Relaxed structures: CaMg5Ga2

In CaMg5Ga2, one Ga atom in 6 was replaced by Si, Ge or Cd. All runs used one cell of 24 atoms, in which the atoms and the lattice relaxed.

CaMg5Ga2 (Immm), relaxed in r2SCAN (doubtful: the k-mesh, or the interpolation on it, may be too coarse):
{"group": "Immm", "cell": {"a": 4.363, "b": 8.223, "c": 10.263}, "sites": [["Ca", "2a", 0, 0, 0], ["Ga", "4j", 0, 0.5, 0.2688], ["Mg", "2d", 0, 0.5, 0], ["Mg", "8l", 0, 0.1817, 0.3414]]}

CaMg5Ga2 (Immm), relaxed in PBEsol (doubtful: the k-mesh, or the interpolation on it, may be too coarse):
{"group": "Immm", "cell": {"a": 4.336, "b": 8.222, "c": 10.205}, "sites": [["Ca", "2a", 0, 0, 0], ["Ga", "4j", 0, 0.5, 0.2703], ["Mg", "2d", 0, 0.5, 0], ["Mg", "8l", 0, 0.1822, 0.3425]]}

CaMg5Ga2 (Immm), relaxed in HSE06 (doubtful: the k-mesh, or the interpolation on it, may be too coarse):
{"group": "Immm", "cell": {"a": 4.387, "b": 8.274, "c": 10.311}, "sites": [["Ca", "2a", 0, 0, 0], ["Ga", "4j", 0, 0.5, 0.2686], ["Mg", "2d", 0, 0.5, 0], ["Mg", "8l", 0, 0.1816, 0.3414]]}

Si substituting for Ga in CaMg5Ga2 (Immm), 1 in 6, relaxed in r2SCAN (doubtful: the k-mesh, or the interpolation on it, may be too coarse):
{"group": "Imm2", "cell": {"a": 8.235, "b": 12.932, "c": 10.296}, "sites": [["Ca", "2b", 0, 0.5, 0.0023], ["Ca", "4d", 0, 0.165, 0.0027], ["Ga", "2a", 0, 0, 0.7699], ["Ga", "4d", 0, 0.3322, 0.2319], ["Ga", "4d", 0, 0.335, 0.7682], ["Mg", "2a", 0, 0, 0.5006], ["Mg", "4c", 0.1818, 0.5, 0.3415], ["Mg", "4c", 0.1853, 0.5, 0.6551], ["Mg", "4d", 0, 0.3336, 0.4991], ["Mg", "8e", 0.1818, 0.166, 0.3414], ["Mg", "8e", 0.1835, 0.1668, 0.6572], ["Si", "2a", 0, 0, 0.236]]}

Si substituting for Ga in CaMg5Ga2 (Immm), 1 in 6, relaxed in PBEsol (doubtful: the k-mesh, or the interpolation on it, may be too coarse):
{"group": "Imm2", "cell": {"a": 8.243, "b": 12.867, "c": 10.214}, "sites": [["Ca", "2b", 0, 0.5, 0.0023], ["Ca", "4d", 0, 0.1647, 0.0033], ["Ga", "2a", 0, 0, 0.7718], ["Ga", "4d", 0, 0.3322, 0.23], ["Ga", "4d", 0, 0.3349, 0.7702], ["Mg", "2a", 0, 0, 0.5006], ["Mg", "4c", 0.1822, 0.5, 0.3421], ["Mg", "4c", 0.1859, 0.5, 0.6543], ["Mg", "4d", 0, 0.3334, 0.4991], ["Mg", "8e", 0.1822, 0.1658, 0.3421], ["Mg", "8e", 0.1839, 0.1668, 0.6562], ["Si", "2a", 0, 0, 0.2341]]}

Si substituting for Ga in CaMg5Ga2 (Immm), 1 in 6, relaxed in HSE06 (doubtful: the k-mesh, or the interpolation on it, may be too coarse):
{"group": "Imm2", "cell": {"a": 8.288, "b": 12.967, "c": 10.348}, "sites": [["Ca", "2b", 0, 0.5, 0.0026], ["Ca", "4d", 0, 0.1645, 0.0036], ["Ga", "2a", 0, 0, 0.7697], ["Ga", "4d", 0, 0.332, 0.2326], ["Ga", "4d", 0, 0.3355, 0.7679], ["Mg", "2a", 0, 0, 0.5003], ["Mg", "4c", 0.182, 0.5, 0.3418], ["Mg", "4c", 0.1867, 0.5, 0.6545], ["Mg", "4d", 0, 0.3336, 0.499], ["Mg", "8e", 0.1817, 0.1655, 0.3411], ["Mg", "8e", 0.1839, 0.1667, 0.6569], ["Si", "2a", 0, 0, 0.2367]]}

Ge substituting for Ga in CaMg5Ga2 (Immm), 1 in 6, relaxed in r2SCAN (doubtful: the k-mesh, or the interpolation on it, may be too coarse):
{"group": "Imm2", "cell": {"a": 8.246, "b": 12.954, "c": 10.296}, "sites": [["Ca", "2b", 0, 0.5, 0.0022], ["Ca", "4d", 0, 0.1658, 0.0017], ["Ga", "2a", 0, 0, 0.7702], ["Ga", "4d", 0, 0.3323, 0.2318], ["Ga", "4d", 0, 0.3349, 0.7684], ["Ge", "2a", 0, 0, 0.2336], ["Mg", "2a", 0, 0, 0.5009], ["Mg", "4c", 0.1817, 0.5, 0.3415], ["Mg", "4c", 0.1837, 0.5, 0.6554], ["Mg", "4d", 0, 0.3336, 0.4992], ["Mg", "8e", 0.1824, 0.1669, 0.3419], ["Mg", "8e", 0.1833, 0.1667, 0.6574]]}

Ge substituting for Ga in CaMg5Ga2 (Immm), 1 in 6, relaxed in PBEsol (doubtful: the k-mesh, or the interpolation on it, may be too coarse):
{"group": "Imm2", "cell": {"a": 8.256, "b": 12.896, "c": 10.214}, "sites": [["Ca", "2a", 0, 0, 0.9981], ["Ca", "4d", 0, 0.3341, 0.9979], ["Ga", "2b", 0, 0.5, 0.2279], ["Ga", "4d", 0, 0.1655, 0.2298], ["Ga", "4d", 0, 0.1674, 0.7701], ["Ge", "2b", 0, 0.5, 0.7683], ["Mg", "2b", 0, 0.5, 0.4992], ["Mg", "4c", 0.1822, 0, 0.6577], ["Mg", "4c", 0.1839, 0, 0.3451], ["Mg", "4d", 0, 0.1667, 0.5007], ["Mg", "8e", 0.1828, 0.3331, 0.6573], ["Mg", "8e", 0.1837, 0.3334, 0.3436]]}

Ge substituting for Ga in CaMg5Ga2 (Immm), 1 in 6, relaxed in HSE06 (doubtful: the k-mesh, or the interpolation on it, may be too coarse):
{"group": "Imm2", "cell": {"a": 8.304, "b": 12.995, "c": 10.349}, "sites": [["Ca", "2b", 0, 0.5, 0.0025], ["Ca", "4d", 0, 0.1656, 0.0022], ["Ga", "2a", 0, 0, 0.7699], ["Ga", "4d", 0, 0.332, 0.2324], ["Ga", "4d", 0, 0.3352, 0.768], ["Ge", "2a", 0, 0, 0.2343], ["Mg", "2a", 0, 0, 0.5009], ["Mg", "4c", 0.1818, 0.5, 0.3416], ["Mg", "4c", 0.1847, 0.5, 0.6548], ["Mg", "4d", 0, 0.3337, 0.4992], ["Mg", "8e", 0.1825, 0.1666, 0.3419], ["Mg", "8e", 0.1837, 0.1667, 0.6571]]}

Cd substituting for Ga in CaMg5Ga2 (Immm), 1 in 6, relaxed in r2SCAN (doubtful: the k-mesh, or the interpolation on it, may be too coarse):
{"group": "Imm2", "cell": {"a": 8.627, "b": 11.733, "c": 10.873}, "sites": [["Ca", "2a", 0, 0, 0.0019], ["Ca", "4d", 0, 0.333, 0.9946], ["Cd", "2b", 0, 0.5, 0.2302], ["Ga", "2b", 0, 0.5, 0.7656], ["Ga", "4d", 0, 0.1695, 0.7658], ["Ga", "4d", 0, 0.1725, 0.2333], ["Mg", "2b", 0, 0.5, 0.5041], ["Mg", "4c", 0.1861, 0, 0.6492], ["Mg", "4c", 0.1902, 0, 0.348], ["Mg", "4d", 0, 0.1696, 0.4989], ["Mg", "8e", 0.195, 0.3322, 0.6513], ["Mg", "8e", 0.1993, 0.3335, 0.3534]]}

Cd substituting for Ga in CaMg5Ga2 (Immm), 1 in 6, relaxed in PBEsol (doubtful: the k-mesh, or the interpolation on it, may be too coarse):
{"group": "Imm2", "cell": {"a": 8.634, "b": 11.607, "c": 10.832}, "sites": [["Ca", "2a", 0, 0, 0.0029], ["Ca", "4d", 0, 0.3329, 0.9942], ["Cd", "2b", 0, 0.5, 0.2308], ["Ga", "2b", 0, 0.5, 0.7656], ["Ga", "4d", 0, 0.1682, 0.7658], ["Ga", "4d", 0, 0.1727, 0.2332], ["Mg", "2b", 0, 0.5, 0.5042], ["Mg", "4c", 0.189, 0, 0.6472], ["Mg", "4c", 0.1923, 0, 0.349], ["Mg", "4d", 0, 0.1693, 0.4987], ["Mg", "8e", 0.1964, 0.3319, 0.6502], ["Mg", "8e", 0.201, 0.334, 0.3548]]}

Cd substituting for Ga in CaMg5Ga2 (Immm), 1 in 6, relaxed in HSE06 (doubtful: the k-mesh, or the interpolation on it, may be too coarse):
{"group": "Imm2", "cell": {"a": 8.703, "b": 11.756, "c": 10.926}, "sites": [["Ca", "2b", 0, 0.5, 0.9979], ["Ca", "4d", 0, 0.1668, 0.0055], ["Cd", "2a", 0, 0, 0.7681], ["Ga", "2a", 0, 0, 0.2358], ["Ga", "4d", 0, 0.3269, 0.7655], ["Ga", "4d", 0, 0.3296, 0.2356], ["Mg", "2a", 0, 0, 0.4959], ["Mg", "4c", 0.187, 0.5, 0.3512], ["Mg", "4c", 0.1912, 0.5, 0.6516], ["Mg", "4d", 0, 0.33, 0.5011], ["Mg", "8e", 0.1969, 0.1679, 0.3496], ["Mg", "8e", 0.2014, 0.1664, 0.6458]]}
